Ta4InSe4S4 (F-43m)

The starting structure is a calculated one, made by putting other elements into a structure from the Materials Project or the Crystallography Open Database and relaxing it with the learned potential PET-OMat.

Our DFT code relaxed the cell in r2SCAN, with our DFT code's soft PAW datasets, plane waves to 500 eV, Gaussian smearing of 0.1 eV. That geometry also served for r2SCAN+SOC (our DFT code). A copy was also relaxed with PBEsol (our DFT code).

Computing times, on virtual CPUs of a shared AMD EPYC server
Method | k-points | One run
r2SCAN (our DFT code) | 5×5×5 | 56 s on 1 CPU
r2SCAN (VASP) | 5×5×5 | not given
PBEsol (our DFT code) | 5×5×5 | 26 s on 1 CPU
r2SCAN+SOC (our DFT code) | 5×5×5 | 80 s on 2 CPUs
TM (VASP) | 5×5×5 | not given
HSE06 (our DFT code) | 5×5×5 | 81 s on 8 CPUs
One run is the wall time to compute the 13-atom cell from scratch, at fixed geometry with those k-points, plus any analysis of its bands, orbitals and charges, which differs between methods.

The formation energy's elemental references include the S8 molecule. The density of states is a broadened average over interpolated bands, and can be 20% or more from the value at the Fermi level itself.

The crystal is cubic (F-43m). Its primitive cell in POSCAR format:
Ta4InSe4S4
1.0
0 5.2364 5.2364
5.2364 0 5.2364
5.2364 5.2364 0
S Se In Ta
4 4 1 4
Direct
0.373 0.8811 0.373
0.373 0.373 0.8811
0.373 0.373 0.373
0.8811 0.373 0.373
0.8603 0.4192 0.8603
0.8603 0.8603 0.4192
0.8603 0.8603 0.8603
0.4192 0.8603 0.8603
0 0 0
0.6005 0.1984 0.6005
0.6005 0.6005 0.1984
0.6005 0.6005 0.6005
0.1984 0.6005 0.6005

Method | Formation energy (eV/atom) | Volume per atom (Å³) | Density of states within 0.4 eV of E_F (states/eV per atom) | Highest phonon at Γ (cm⁻¹)
r2SCAN | −1.023 | 22.09 | 0.56 | n/a
PBEsol | −0.904 | 21.50 | 0.55 | 396
r2SCAN+SOC | n/a | n/a | 0.47 | n/a

It has no band gap in r2SCAN, and the states at the Fermi level are mainly Ta d. It has none in HSE06 either.

At 0 K, PBEsol finds it unstable, with imaginary vibration at the zone centre (down to 76i cm⁻¹).